Relaxed structures: ZnSe

Biaxial strain was applied to ZnSe in the (0001) plane. Positive strain is tensile. The atoms and the rest of the lattice relaxed, so that the only stress is the imposed one.

ZnSe (P63mc), -1% biaxial strain in the (0001) plane, relaxed in PBEsol (GPAW):
{"group": "P6_3mc", "cell": {"a": 3.934, "c": 6.57}, "sites": [["Se", "2b", "1/3", "2/3", 0.373], ["Zn", "2b", "1/3", "2/3", 0.002]]}

ZnSe (P63mc), +1% biaxial strain in the (0001) plane, relaxed in PBEsol (GPAW):
{"group": "P6_3mc", "cell": {"a": 4.014, "c": 6.49}, "sites": [["Se", "2b", "1/3", "2/3", 0.3759], ["Zn", "2b", "1/3", "2/3", 0.9991]]}

ZnSe (P63mc), +2% biaxial strain in the (0001) plane, relaxed in PBEsol (GPAW):
{"group": "P6_3mc", "cell": {"a": 4.054, "c": 6.451}, "sites": [["Se", "2b", "1/3", "2/3", 0.3773], ["Zn", "2b", "1/3", "2/3", 0.9977]]}

ZnSe (P63mc), +2% biaxial strain in the (0001) plane, other dimensions held, relaxed in PBEsol (GPAW):
{"group": "P6_3mc", "cell": {"a": 4.054, "c": 6.53}, "sites": [["Se", "2b", "1/3", "2/3", 0.3762], ["Zn", "2b", "1/3", "2/3", 0.9988]]}
